Relaxed structures: BaSrAl4S8

Biaxial strain was applied to BaSrAl4S8 in the (100) plane. Positive strain is tensile. Indices refer to the conventional cell of the ordered crystal (C222). The atoms and the rest of the lattice relaxed, so that the only stress is the imposed one.

BaSrAl4S8 (C222), relaxed in HSE06 (VASP):
{"group": "C222", "cell": {"a": 5.926, "b": 10.775, "c": 10.857}, "sites": [["Al", "8l", 0.0007, 0.2596, 0.258], ["Ba", "2a", 0, 0, 0], ["S", "4k", 0.25, 0.25, 0.1003], ["S", "4k", 0.25, 0.25, 0.4145], ["S", "8l", 0.2345, 0.0924, 0.7423], ["Sr", "2d", 0, 0, 0.5]]}

BaSrAl4S8 (C222), relaxed in SG4 (VASP):
{"group": "C222", "cell": {"a": 5.893, "b": 10.563, "c": 10.664}, "sites": [["Al", "8l", 0.0008, 0.2595, 0.2583], ["Ba", "2a", 0, 0, 0], ["S", "4k", 0.25, 0.25, 0.0966], ["S", "4k", 0.25, 0.25, 0.419], ["S", "8l", 0.2352, 0.088, 0.7425], ["Sr", "2d", 0, 0, 0.5]]}

BaSrAl4S8 (C222), -2% biaxial strain in the (100) plane, relaxed in HSE06 (VASP):
{"group": "C222", "cell": {"a": 5.966, "b": 10.559, "c": 10.639}, "sites": [["Al", "8l", 0.0009, 0.2602, 0.2578], ["Ba", "2a", 0, 0, 0], ["S", "4k", 0.25, 0.25, 0.098], ["S", "4k", 0.25, 0.25, 0.4166], ["S", "8l", 0.2352, 0.0902, 0.7425], ["Sr", "2d", 0, 0, 0.5]]}

BaSrAl4S8 (C222), -2% biaxial strain in the (100) plane, relaxed in PBEsol (ABINIT):
{"group": "C222", "cell": {"a": 5.965, "b": 10.376, "c": 10.491}, "sites": [["Al", "8l", 0.001, 0.2608, 0.2585], ["Ba", "2a", 0, 0, 0], ["S", "4k", 0.25, 0.25, 0.0948], ["S", "4k", 0.25, 0.25, 0.4209], ["S", "8l", 0.235, 0.086, 0.7418], ["Sr", "2d", 0, 0, 0.5]]}

BaSrAl4S8 (C222), -2% biaxial strain in the (100) plane, relaxed in r2SCAN (VASP):
{"group": "C222", "cell": {"a": 5.965, "b": 10.554, "c": 10.634}, "sites": [["Al", "8l", 0.0008, 0.2598, 0.2576], ["Ba", "2a", 0, 0, 0], ["S", "4k", 0.25, 0.25, 0.0975], ["S", "4k", 0.25, 0.25, 0.4166], ["S", "8l", 0.2364, 0.09, 0.7424], ["Sr", "2d", 0, 0, 0.5]]}

BaSrAl4S8 (C222), -2% biaxial strain in the (100) plane, relaxed in SG4 (VASP):
{"group": "C222", "cell": {"a": 5.936, "b": 10.351, "c": 10.45}, "sites": [["Al", "8l", 0.0009, 0.2601, 0.2581], ["Ba", "2a", 0, 0, 0], ["S", "4k", 0.25, 0.25, 0.0942], ["S", "4k", 0.25, 0.25, 0.4211], ["S", "8l", 0.2361, 0.0858, 0.7428], ["Sr", "2d", 0, 0, 0.5]]}

BaSrAl4S8 (C222), -1% biaxial strain in the (100) plane, relaxed in HSE06 (VASP):
{"group": "C222", "cell": {"a": 5.946, "b": 10.666, "c": 10.747}, "sites": [["Al", "8l", 0.0008, 0.2599, 0.2579], ["Ba", "2a", 0, 0, 0], ["S", "4k", 0.25, 0.25, 0.0992], ["S", "4k", 0.25, 0.25, 0.4156], ["S", "8l", 0.2348, 0.0913, 0.7424], ["Sr", "2d", 0, 0, 0.5]]}

BaSrAl4S8 (C222), -1% biaxial strain in the (100) plane, relaxed in PBEsol (ABINIT):
{"group": "C222", "cell": {"a": 5.943, "b": 10.482, "c": 10.598}, "sites": [["Al", "8l", 0.0009, 0.2605, 0.2584], ["Ba", "2a", 0, 0, 0], ["S", "4k", 0.25, 0.25, 0.0959], ["S", "4k", 0.25, 0.25, 0.4196], ["S", "8l", 0.2347, 0.0871, 0.7418], ["Sr", "2d", 0, 0, 0.5]]}

BaSrAl4S8 (C222), -1% biaxial strain in the (100) plane, relaxed in r2SCAN (VASP):
{"group": "C222", "cell": {"a": 5.944, "b": 10.662, "c": 10.743}, "sites": [["Al", "8l", 0.0008, 0.2595, 0.2577], ["Ba", "2a", 0, 0, 0], ["S", "4k", 0.25, 0.25, 0.0986], ["S", "4k", 0.25, 0.25, 0.4156], ["S", "8l", 0.236, 0.091, 0.7424], ["Sr", "2d", 0, 0, 0.5]]}

BaSrAl4S8 (C222), -1% biaxial strain in the (100) plane, relaxed in SG4 (VASP):
{"group": "C222", "cell": {"a": 5.914, "b": 10.457, "c": 10.557}, "sites": [["Al", "8l", 0.0009, 0.2598, 0.2582], ["Ba", "2a", 0, 0, 0], ["S", "4k", 0.25, 0.25, 0.0954], ["S", "4k", 0.25, 0.25, 0.4201], ["S", "8l", 0.2356, 0.0869, 0.7427], ["Sr", "2d", 0, 0, 0.5]]}

BaSrAl4S8 (C222), +1% biaxial strain in the (100) plane, relaxed in HSE06 (VASP):
{"group": "C222", "cell": {"a": 5.908, "b": 10.882, "c": 10.964}, "sites": [["Al", "8l", 0.0007, 0.2594, 0.258], ["Ba", "2a", 0, 0, 0], ["S", "4k", 0.25, 0.25, 0.1015], ["S", "4k", 0.25, 0.25, 0.4134], ["S", "8l", 0.2343, 0.0935, 0.7422], ["Sr", "2d", 0, 0, 0.5]]}

BaSrAl4S8 (C222), +1% biaxial strain in the (100) plane, relaxed in PBEsol (ABINIT):
{"group": "C222", "cell": {"a": 5.901, "b": 10.694, "c": 10.812}, "sites": [["Al", "8l", 0.0007, 0.2599, 0.2592], ["Ba", "2a", 0, 0, 0], ["S", "4k", 0.25, 0.25, 0.0991], ["S", "4k", 0.25, 0.25, 0.4183], ["S", "8l", 0.234, 0.0893, 0.7414], ["Sr", "2d", 0, 0, 0.5]]}

BaSrAl4S8 (C222), +1% biaxial strain in the (100) plane, relaxed in r2SCAN (VASP):
{"group": "C222", "cell": {"a": 5.903, "b": 10.877, "c": 10.96}, "sites": [["Al", "8l", 0.0006, 0.2589, 0.2578], ["Ba", "2a", 0, 0, 0], ["S", "4k", 0.25, 0.25, 0.1009], ["S", "4k", 0.25, 0.25, 0.4135], ["S", "8l", 0.2355, 0.0931, 0.7422], ["Sr", "2d", 0, 0, 0.5]]}

BaSrAl4S8 (C222), +1% biaxial strain in the (100) plane, relaxed in SG4 (VASP):
{"group": "C222", "cell": {"a": 5.874, "b": 10.668, "c": 10.77}, "sites": [["Al", "8l", 0.0007, 0.2593, 0.2584], ["Ba", "2a", 0, 0, 0], ["S", "4k", 0.25, 0.25, 0.0978], ["S", "4k", 0.25, 0.25, 0.418], ["S", "8l", 0.2348, 0.0891, 0.7424], ["Sr", "2d", 0, 0, 0.5]]}

BaSrAl4S8 (C222), +2% biaxial strain in the (100) plane, relaxed in HSE06 (VASP):
{"group": "C222", "cell": {"a": 5.89, "b": 10.99, "c": 11.073}, "sites": [["Al", "8l", 0.0006, 0.2591, 0.258], ["Ba", "2a", 0, 0, 0], ["S", "4k", 0.25, 0.25, 0.1025], ["S", "4k", 0.25, 0.25, 0.4123], ["S", "8l", 0.234, 0.0946, 0.7422], ["Sr", "2d", 0, 0, 0.5]]}

BaSrAl4S8 (C222), +2% biaxial strain in the (100) plane, relaxed in PBEsol (ABINIT):
{"group": "C222", "cell": {"a": 5.881, "b": 10.8, "c": 10.919}, "sites": [["Al", "8l", 0.0007, 0.2597, 0.259], ["Ba", "2a", 0, 0, 0], ["S", "4k", 0.25, 0.25, 0.0999], ["S", "4k", 0.25, 0.25, 0.417], ["S", "8l", 0.2336, 0.0904, 0.7415], ["Sr", "2d", 0, 0, 0.5]]}

BaSrAl4S8 (C222), +2% biaxial strain in the (100) plane, relaxed in r2SCAN (VASP):
{"group": "C222", "cell": {"a": 5.885, "b": 10.985, "c": 11.068}, "sites": [["Al", "8l", 0.0006, 0.2587, 0.2579], ["Ba", "2a", 0, 0, 0], ["S", "4k", 0.25, 0.25, 0.102], ["S", "4k", 0.25, 0.25, 0.4125], ["S", "8l", 0.2352, 0.0942, 0.7421], ["Sr", "2d", 0, 0, 0.5]]}

BaSrAl4S8 (C222), +2% biaxial strain in the (100) plane, relaxed in SG4 (VASP):
{"group": "C222", "cell": {"a": 5.855, "b": 10.773, "c": 10.877}, "sites": [["Al", "8l", 0.0007, 0.2591, 0.2584], ["Ba", "2a", 0, 0, 0], ["S", "4k", 0.25, 0.25, 0.099], ["S", "4k", 0.25, 0.25, 0.4169], ["S", "8l", 0.2343, 0.0902, 0.7423], ["Sr", "2d", 0, 0, 0.5]]}

BaSrAl4S8 (C222), +2% biaxial strain in the (100) plane, other dimensions held, relaxed in HSE06 (VASP):
{"group": "C222", "cell": {"a": 5.926, "b": 10.99, "c": 11.073}, "sites": [["Al", "8l", 0.0006, 0.2593, 0.2581], ["Ba", "2a", 0, 0, 0], ["S", "4k", 0.25, 0.25, 0.103], ["S", "4k", 0.25, 0.25, 0.412], ["S", "8l", 0.2337, 0.095, 0.7421], ["Sr", "2d", 0, 0, 0.5]]}

BaSrAl4S8 (C222), +2% biaxial strain in the (100) plane, other dimensions held, relaxed in PBEsol (ABINIT):
{"group": "C222", "cell": {"a": 5.923, "b": 10.8, "c": 10.919}, "sites": [["Al", "8l", 0.0007, 0.2599, 0.2591], ["Ba", "2a", 0, 0, 0], ["S", "4k", 0.25, 0.25, 0.1003], ["S", "4k", 0.25, 0.25, 0.4166], ["S", "8l", 0.2331, 0.0909, 0.7414], ["Sr", "2d", 0, 0, 0.5]]}

BaSrAl4S8 (C222), +2% biaxial strain in the (100) plane, other dimensions held, relaxed in r2SCAN (VASP):
{"group": "C222", "cell": {"a": 5.923, "b": 10.985, "c": 11.068}, "sites": [["Al", "8l", 0.0006, 0.2589, 0.258], ["Ba", "2a", 0, 0, 0], ["S", "4k", 0.25, 0.25, 0.1025], ["S", "4k", 0.25, 0.25, 0.4122], ["S", "8l", 0.2347, 0.0946, 0.7421], ["Sr", "2d", 0, 0, 0.5]]}

BaSrAl4S8 (C222), +2% biaxial strain in the (100) plane, other dimensions held, relaxed in SG4 (VASP):
{"group": "C222", "cell": {"a": 5.893, "b": 10.773, "c": 10.877}, "sites": [["Al", "8l", 0.0007, 0.2593, 0.2585], ["Ba", "2a", 0, 0, 0], ["S", "4k", 0.25, 0.25, 0.0995], ["S", "4k", 0.25, 0.25, 0.4166], ["S", "8l", 0.2339, 0.0907, 0.7423], ["Sr", "2d", 0, 0, 0.5]]}
